Relaxed structures: Sn3Ge3Se2Te4

One point defect at a time was put into Sn3Ge3Se2Te4: Te vacancy (site 3 of 4); Se interstitial; H interstitial. The perfect cell has 24 atoms. Its lattice was held, and the atoms relaxed.

Sn3Ge3Se2Te4 (P1), relaxed in r2SCAN+rVV10:
24
Lattice="0 8.4583 0 2.4218 -4.2291 -6.9373 -11.4697 -2.1146 -0.1924" pbc="T T T"
Sn -8.886 -2.115 -6.875
Sn -8.886 2.114 -6.875
Sn -5.117 -4.229 -6.766
Sn -1.36 -2.115 -6.821
Sn -5.117 0 -6.766
Sn -1.36 2.114 -6.821
Se -7.936 -4.231 -5.247
Se -4.13 -2.115 -5.163
Se -7.936 -0.002 -5.247
Se -4.13 2.114 -5.163
Te -0.217 -0.001 -5.065
Te -0.217 4.228 -5.065
Ge -9.956 -0.001 -3.565
Ge -9.956 4.229 -3.565
Ge -6.233 -2.115 -3.54
Ge -6.233 2.114 -3.54
Ge -2.477 0.003 -3.362
Ge -2.477 4.232 -3.362
Te -9.013 -2.115 -1.94
Te -5.314 0 -1.915
Te -9.013 2.114 -1.94
Te -5.314 4.229 -1.915
Te -1.461 2.116 -1.798
Te -1.461 6.345 -1.798

A neutral Te vacancy (site 3 of 4) in Sn3Ge3Se2Te4 (P1), 24-atom cell, relaxed in r2SCAN+rVV10:
23
Lattice="0 8.4583 0 2.4218 -4.2291 -6.9373 -11.4697 -2.1146 -0.1924" pbc="T T T"
Sn -9.047 1.977 -6.969
Sn -1.443 -2.215 -6.859
Sn -1.315 2.177 -6.913
Sn -5.238 -3.904 -6.807
Sn -5.353 -0.372 -6.807
Se -8.035 -0.068 -5.266
Se -7.876 -4.009 -5.196
Se -4.18 -2.114 -5.01
Se -3.948 2.213 -4.983
Te -0.318 4.248 -4.996
Te -0.015 0.022 -4.946
Ge -9.97 -3.968 -3.684
Ge -10.072 -0.192 -3.684
Ge -6.413 -2.284 -3.565
Ge -6.034 2.121 -3.584
Ge -2.738 3.974 -3.484
Ge -2.411 0.069 -3.308
Te -9.039 -2.064 -1.851
Te -5.281 0.032 -1.801
Te -5.434 4.21 -1.838
Te -1.514 2.154 -1.709
Te -1.395 6.41 -1.714
Sn -10.547 2.156 -0.26

A neutral Te vacancy (site 3 of 4) in Sn3Ge3Se2Te4 (P1), 24-atom cell, relaxed in rVV10:
23
Lattice="0 8.651 0 2.4722 -4.3255 -7.1033 -11.7047 -2.1627 -0.1958" pbc="T T T"
Sn -9.186 2.041 -7.108
Sn -1.349 2.23 -7.1
Sn -5.393 -3.989 -6.98
Sn -1.424 -2.254 -7.006
Sn -5.457 -0.381 -6.999
Se -8.081 -4.18 -5.322
Se -8.138 -0.041 -5.346
Se -4.23 -2.143 -5.146
Te -0.045 0.027 -5.104
Se -4.015 2.221 -5.111
Te -0.289 4.344 -5.113
Ge -10.231 -4.081 -3.781
Ge -10.264 -0.207 -3.756
Ge -6.171 2.179 -3.704
Ge -6.469 -2.274 -3.605
Ge -2.761 4.084 -3.565
Ge -2.479 0.077 -3.416
Te -9.215 -2.118 -1.899
Te -5.439 0.036 -1.859
Te -5.517 4.31 -1.873
Te -1.511 2.206 -1.754
Te -1.424 6.532 -1.764
Sn -10.926 2.194 -0.186

A neutral Se interstitial in Sn3Ge3Se2Te4 (P1), 24-atom cell, relaxed in r2SCAN+rVV10:
25
Lattice="0 8.4583 0 2.4218 -4.2291 -6.9373 -11.4697 -2.1146 -0.1924" pbc="T T T"
Sn -5.241 -4.53 -7.027
Sn -1.221 -2.087 -6.973
Sn -5.283 0.208 -6.967
Sn -8.857 -2.1 -6.857
Sn -8.965 2.136 -6.806
Sn -1.383 2.089 -6.826
Se -5.132 -2.206 -5.506
Se -7.919 -4.248 -5.176
Se -7.902 0.025 -5.185
Se -4.122 2.103 -5.193
Te -0.13 0.018 -5.071
Te -0.174 4.199 -5.059
Se -2.966 -2.052 -4.709
Ge -10.056 0.08 -3.606
Ge -6.297 2.1 -3.576
Ge -10.01 4.135 -3.631
Ge -6.648 -2.105 -3.391
Ge -2.346 0.109 -3.251
Ge -2.409 4.24 -3.253
Te -9.221 -2.166 -2.002
Te -5.298 -0.028 -1.961
Te -8.971 2.122 -1.966
Te -5.316 4.247 -1.954
Te -1.081 2.149 -1.659
Te -1.356 6.362 -1.677

A neutral Se interstitial in Sn3Ge3Se2Te4 (P1), 24-atom cell, relaxed in rVV10:
25
Lattice="0 8.651 0 2.4722 -4.3255 -7.1033 -11.7047 -2.1627 -0.1958" pbc="T T T"
Sn -5.33 -4.633 -7.171
Sn -1.252 -2.133 -7.136
Sn -5.368 0.246 -7.123
Sn -9.034 -2.154 -7.023
Sn -1.399 2.135 -6.994
Sn -9.156 2.175 -6.965
Se -5.25 -2.224 -5.665
Se -8.07 -4.352 -5.305
Se -8.046 0.033 -5.312
Se -4.166 2.158 -5.284
Te -0.146 0.021 -5.202
Te -0.195 4.292 -5.187
Se -3.037 -2.126 -4.826
Ge -10.258 0.097 -3.693
Ge -6.418 2.146 -3.656
Ge -10.218 4.227 -3.715
Ge -6.77 -2.147 -3.46
Ge -2.423 0.1 -3.345
Ge -2.491 4.298 -3.324
Te -9.416 -2.203 -2.056
Te -5.398 -0.018 -1.996
Te -9.15 2.177 -2.007
Te -5.413 4.338 -1.996
Te -1.12 2.191 -1.71
Te -1.399 6.495 -1.732

A neutral H interstitial in Sn3Ge3Se2Te4 (P1), 24-atom cell, relaxed in r2SCAN+rVV10:
25
Lattice="0 8.4583 0 2.4218 -4.2291 -6.9373 -11.4697 -2.1146 -0.1924" pbc="T T T"
Sn -5.195 -4.415 -6.943
Sn -8.905 -2.162 -6.886
Sn -5.195 -0.097 -6.876
Sn -8.925 2.068 -6.89
Sn -1.385 -2.134 -6.841
Sn -1.437 2.064 -6.846
Se -4.334 -2.347 -5.35
Se -7.96 -4.258 -5.272
Se -7.94 0.058 -5.207
Se -4.209 2.027 -5.231
Te -0.247 -0.002 -5.06
Te -0.252 4.193 -5.084
H -3.147 -0.949 -4.346
Ge -6.3 -2.231 -3.61
Ge -9.995 -0.039 -3.617
Ge -6.279 2.003 -3.612
Ge -10.021 4.152 -3.639
Ge -2.423 0.007 -3.289
Ge -2.476 4.213 -3.336
Te -9.09 -2.195 -1.999
Te -5.29 -0.059 -1.991
Te -9.073 2.072 -1.973
Te -5.349 4.182 -1.947
Te -1.495 6.35 -1.803
Te -1.384 2.301 -1.635

A neutral H interstitial in Sn3Ge3Se2Te4 (P1), 24-atom cell, relaxed in rVV10:
25
Lattice="0 8.651 0 2.4722 -4.3255 -7.1033 -11.7047 -2.1627 -0.1958" pbc="T T T"
Sn -5.284 -4.519 -7.086
Sn -9.075 -2.215 -7.052
Sn -9.101 2.112 -7.052
Sn -1.414 -2.187 -7.011
Sn -5.286 -0.092 -7.021
Sn -1.459 2.106 -7.018
Se -4.386 -2.384 -5.47
Se -8.106 -4.355 -5.395
Se -8.091 0.055 -5.337
Se -4.258 2.077 -5.344
Te -0.271 -0.007 -5.191
Te -0.279 4.286 -5.221
H -3.245 -0.99 -4.429
Ge -6.433 -2.274 -3.691
Ge -10.205 -0.038 -3.694
Ge -6.404 2.054 -3.699
Ge -10.229 4.243 -3.717
Ge -2.486 0.008 -3.378
Ge -2.55 4.311 -3.427
Te -9.283 -2.242 -2.05
Te -5.412 -0.057 -2.033
Te -9.256 2.124 -2.016
Te -5.466 4.278 -1.999
Te -1.525 6.494 -1.857
Te -1.42 2.351 -1.692
